Relaxed structures: NbNiGe

In NbNiGe, a fraction x of the Nb atoms was replaced by W. Every composition used one cell of 12 atoms with 4 of these sites, and the atoms and the lattice relaxed.

NbNiGe (Pnma), relaxed in r2SCAN:
{"group": "Pnma", "cell": {"a": 6.296, "b": 3.756, "c": 7.171}, "sites": [["Ge", "4c", 0.2175, 0.75, 0.6154], ["Nb", "4c", 0.0168, 0.25, 0.8231], ["Ni", "4c", 0.1591, 0.25, 0.4296]]}

NbNiGe (Pnma), relaxed in PBEsol:
{"group": "Pnma", "cell": {"a": 6.245, "b": 3.75, "c": 7.134}, "sites": [["Ge", "4c", 0.2192, 0.75, 0.6156], ["Nb", "4c", 0.0174, 0.25, 0.8217], ["Ni", "4c", 0.159, 0.25, 0.4306]]}

NbNiGe (Pnma), relaxed in HSE06:
{"group": "Pnma", "cell": {"a": 6.282, "b": 3.755, "c": 7.127}, "sites": [["Ge", "4c", 0.2168, 0.75, 0.6134], ["Nb", "4c", 0.0153, 0.25, 0.8213], ["Ni", "4c", 0.1608, 0.25, 0.4282]]}

Nb3WNi4Ge4 (Pm), relaxed in PBEsol:
{"group": "Pm", "cell": {"a": 6.236, "b": 3.699, "c": 7.153, "beta": 90.95}, "sites": [["Ge", "1a", 0.2836, 0, 0.1173], ["Ge", "1a", 0.7895, 0, 0.3841], ["Ge", "1b", 0.2145, 0.5, 0.62], ["Ge", "1b", 0.7113, 0.5, 0.8806], ["Nb", "1a", 0.0143, 0, 0.8246], ["Nb", "1b", 0.4832, 0.5, 0.3336], ["Nb", "1b", 0.9829, 0.5, 0.174], ["Ni", "1a", 0.168, 0, 0.4284], ["Ni", "1a", 0.6573, 0, 0.0704], ["Ni", "1b", 0.3415, 0.5, 0.9289], ["Ni", "1b", 0.8341, 0.5, 0.5739], ["W", "1a", 0.5197, 0, 0.6642]]}

Nb3WNi4Ge4 (Pm), relaxed in HSE06:
{"group": "Pm", "cell": {"a": 6.297, "b": 3.676, "c": 7.17, "beta": 90.94}, "sites": [["Ge", "1a", 0.2861, 0, 0.1182], ["Ge", "1a", 0.7918, 0, 0.3832], ["Ge", "1b", 0.2124, 0.5, 0.6214], ["Ge", "1b", 0.7082, 0.5, 0.879], ["Nb", "1a", 0.0132, 0, 0.8276], ["Nb", "1b", 0.4842, 0.5, 0.3374], ["Nb", "1b", 0.9835, 0.5, 0.1708], ["Ni", "1a", 0.1669, 0, 0.428], ["Ni", "1a", 0.6573, 0, 0.0717], ["Ni", "1b", 0.3417, 0.5, 0.9277], ["Ni", "1b", 0.8358, 0.5, 0.5744], ["W", "1a", 0.5189, 0, 0.6606]]}

NbWNi2Ge2 (Pmn21), relaxed in PBEsol:
{"group": "Pmn2_1", "cell": {"a": 3.656, "b": 6.215, "c": 7.169}, "sites": [["Ge", "2a", 0, 0.0356, 0.1217], ["Ge", "2a", 0, 0.5451, 0.3802], ["Nb", "2a", 0, 0.7643, 0.8341], ["Ni", "2a", 0, 0.4121, 0.074], ["Ni", "2a", 0, 0.9158, 0.4283], ["W", "2a", 0, 0.2701, 0.6616]]}

NbWNi2Ge2 (Pmn21), relaxed in HSE06:
{"group": "Pmn2_1", "cell": {"a": 3.609, "b": 6.296, "c": 7.211}, "sites": [["Ge", "2a", 0, 0.0369, 0.1252], ["Ge", "2a", 0, 0.5481, 0.3767], ["Nb", "2a", 0, 0.7638, 0.8399], ["Ni", "2a", 0, 0.4085, 0.0736], ["Ni", "2a", 0, 0.9137, 0.4291], ["W", "2a", 0, 0.2716, 0.6554]]}

NbW3Ni4Ge4 (Pm), relaxed in PBEsol:
{"group": "Pm", "cell": {"a": 6.191, "b": 3.643, "c": 7.142, "beta": 90.86}, "sites": [["Ge", "1a", 0.2933, 0, 0.1207], ["Ge", "1a", 0.7894, 0, 0.3785], ["Ge", "1b", 0.2053, 0.5, 0.6222], ["Ge", "1b", 0.7108, 0.5, 0.8766], ["Nb", "1b", 0.9858, 0.5, 0.1662], ["Ni", "1a", 0.1672, 0, 0.4274], ["Ni", "1a", 0.6616, 0, 0.0698], ["Ni", "1b", 0.3402, 0.5, 0.9257], ["Ni", "1b", 0.8312, 0.5, 0.5742], ["W", "1a", 0.0175, 0, 0.8372], ["W", "1a", 0.518, 0, 0.6569], ["W", "1b", 0.4798, 0.5, 0.3445]]}

NbW3Ni4Ge4 (Pm), relaxed in HSE06:
{"group": "Pm", "cell": {"a": 6.286, "b": 3.584, "c": 7.201, "beta": 90.83}, "sites": [["Ge", "1a", 0.2969, 0, 0.1241], ["Ge", "1a", 0.7912, 0, 0.3752], ["Ge", "1b", 0.202, 0.5, 0.6263], ["Ge", "1b", 0.7085, 0.5, 0.8722], ["Nb", "1b", 0.9853, 0.5, 0.1592], ["Ni", "1a", 0.1633, 0, 0.4279], ["Ni", "1a", 0.6598, 0, 0.0697], ["Ni", "1b", 0.3439, 0.5, 0.9256], ["Ni", "1b", 0.834, 0.5, 0.5734], ["W", "1a", 0.0195, 0, 0.8452], ["W", "1a", 0.5171, 0, 0.6494], ["W", "1b", 0.4783, 0.5, 0.3517]]}

WNiGe (Pnma), relaxed in PBEsol:
{"group": "Pnma", "cell": {"a": 6.151, "b": 3.637, "c": 7.114}, "sites": [["Ge", "4c", 0.2074, 0.75, 0.622], ["Ni", "4c", 0.1657, 0.25, 0.4265], ["W", "4c", 0.0167, 0.25, 0.8412]]}

WNiGe (Pnma), relaxed in HSE06:
{"group": "Pnma", "cell": {"a": 6.267, "b": 3.56, "c": 7.183}, "sites": [["Ge", "4c", 0.2038, 0.75, 0.6252], ["Ni", "4c", 0.1628, 0.25, 0.4253], ["W", "4c", 0.0169, 0.25, 0.8496]]}
